Relaxed structures: Ti8MoWRh6

In Ti8MoWRh6, every Rh atom was replaced by Co, Ni or Ir. Each began in the structure of Ti8MoWRh6, and the atoms and the lattice relaxed within its symmetry.

Ti8MoWRh6 (I4/mmm), relaxed in vdW-DF3-opt1 (Quantum ESPRESSO):
{"group": "I4/mmm", "cell": {"a": 4.4, "c": 24.419}, "sites": [["Mo", "2b", 0, 0, 0.5], ["Rh", "4e", 0, 0, 0.1285], ["Rh", "4e", 0, 0, 0.25], ["Rh", "4e", 0, 0, 0.3716], ["Ti", "8g", 0, 0.5, 0.0618], ["Ti", "8g", 0, 0.5, 0.1878], ["W", "2a", 0, 0, 0]]}

Ti8MoWCo6 (I4/mmm), relaxed in PBEsol (VASP):
{"group": "I4/mmm", "cell": {"a": 4.268, "c": 23.427}, "sites": [["Co", "4e", 0, 0, 0.1319], ["Co", "4e", 0, 0, 0.25], ["Co", "4e", 0, 0, 0.368], ["Mo", "2b", 0, 0, 0.5], ["Ti", "8g", 0, 0.5, 0.0665], ["Ti", "8g", 0, 0.5, 0.1893], ["W", "2a", 0, 0, 0]]}

Ti8MoWNi6 (I4/mmm), unstable to distortion according to a learned potential, relaxed in PBEsol (VASP):
{"group": "I4/mmm", "cell": {"a": 4.382, "c": 22.793}, "sites": [["Mo", "2b", 0, 0, 0.5], ["Ni", "4e", 0, 0, 0.1319], ["Ni", "4e", 0, 0, 0.2498], ["Ni", "4e", 0, 0, 0.3677], ["Ti", "8g", 0, 0.5, 0.0657], ["Ti", "8g", 0, 0.5, 0.1899], ["W", "2a", 0, 0, 0]]}

Ti8MoWIr6 (I4/mmm), relaxed in PBEsol (VASP):
{"group": "I4/mmm", "cell": {"a": 4.405, "c": 24.367}, "sites": [["Ir", "4e", 0, 0, 0.1276], ["Ir", "4e", 0, 0, 0.2499], ["Ir", "4e", 0, 0, 0.3723], ["Mo", "2b", 0, 0, 0.5], ["Ti", "8g", 0, 0.5, 0.0617], ["Ti", "8g", 0, 0.5, 0.1876], ["W", "2a", 0, 0, 0]]}

Ti8MoWIr6 (I4/mmm), relaxed in vdW-DF3-opt1 (Quantum ESPRESSO):
{"group": "I4/mmm", "cell": {"a": 4.417, "c": 24.422}, "sites": [["Ir", "4e", 0, 0, 0.1276], ["Ir", "4e", 0, 0, 0.25], ["Ir", "4e", 0, 0, 0.3724], ["Mo", "2b", 0, 0, 0.5], ["Ti", "8g", 0, 0.5, 0.0616], ["Ti", "8g", 0, 0.5, 0.1875], ["W", "2a", 0, 0, 0]]}

Ti8MoWCo6 (I4/mmm), held on the lattice of Ti8MoWRh6, spin-polarized, relaxed in r2SCAN (VASP):
{"group": "I4/mmm", "cell": {"a": 4.423, "c": 24.594}, "sites": [["Co", "4e", 0, 0, 0.1293], ["Co", "4e", 0, 0, 0.2499], ["Co", "4e", 0, 0, 0.3704], ["Mo", "2b", 0, 0, 0.5], ["Ti", "8g", 0, 0.5, 0.0651], ["Ti", "8g", 0, 0.5, 0.1888], ["W", "2a", 0, 0, 0]]}

Ti8MoWCo6 (I4/mmm), held on the lattice of Ti8MoWRh6, spin-polarized, relaxed in PBEsol (VASP):
{"group": "I4/mmm", "cell": {"a": 4.387, "c": 24.381}, "sites": [["Co", "4e", 0, 0, 0.1324], ["Co", "4e", 0, 0, 0.25], ["Co", "4e", 0, 0, 0.3674], ["Mo", "2b", 0, 0, 0.5], ["Ti", "8g", 0, 0.5, 0.0654], ["Ti", "8g", 0, 0.5, 0.1888], ["W", "2a", 0, 0, 0]]}
